Bi2GaInS6 (P-6m2)

Bi2GaInS6 was derived from Bi2GaAlO6 (P-6m2; itself made from InGaO3 by substitution) by replacing Al by In, then replacing O by S.

We optimised the atoms and lattice with plane-wave PBEsol in VASP, keeping the symmetry. We then ran the hybrid HSE06@PBE (GPAW) on the result. For comparison we relaxed it with the machine-learned potential MACE-MPA-0.

Computing times, on virtual CPUs of a shared server
Method | k-points | One run
PBEsol (VASP) | 9×9×2 | not given
HSE06@PBE (GPAW) | 5×5×1 | 3.5 min on 4 CPUs
MACE-MPA-0 | n/a | under 1 s on 1 CPU
One run is the wall time to compute the 10-atom cell from scratch, at fixed geometry with those k-points, plus any analysis of its bands, orbitals and charges, which differs between methods.

A machine-learned potential finds that this structure, once disturbed, distorts and gains at least 16 meV per atom. The HSE06@PBE k-mesh misses a band edge, which was reached by a step of 0.21 eV along the PBEsol bands. Spin-orbit coupling is left out of the properties listed below, though the crystal holds Bi. The formation energy's elemental references include the S8 molecule.

The crystal is hexagonal (P-6m2). Its primitive cell in POSCAR format:
Bi2GaInS6
1.0
4.2497 0 0
-2.1248 3.6803 0
0 0 15.5541
S In Ga Bi
6 1 1 2
Direct
0.3333 0.6667 0.1684
0.6667 0.3333 0.6536
0.6667 0.3333 0.3464
0.3333 0.6667 0.8316
0 0 0
0 0 0.5
0.3333 0.6667 0
0.6667 0.3333 0.5
0 0 0.2585
0 0 0.7415

In has 5 S at 2.45 to 2.62 Å; Ga has 5 S at 2.39 to 2.45 Å; Bi has 6 S at 2.81 to 2.83 Å.

Property | Method and value
Band gap (eV) | PBEsol gives 0.18, HSE06@PBE gives 0.91
Formation energy (eV/atom) | PBEsol gives −0.393, MACE-MPA-0 gives −0.386
Volume per atom (Å³) | PBEsol gives 24.33, MACE-MPA-0 gives 25.24
Bulk modulus (GPa) | MACE-MPA-0 gives 59

At 0 K, MACE-MPA-0 finds it unstable, with imaginary vibration at the zone centre (down to 85i cm⁻¹).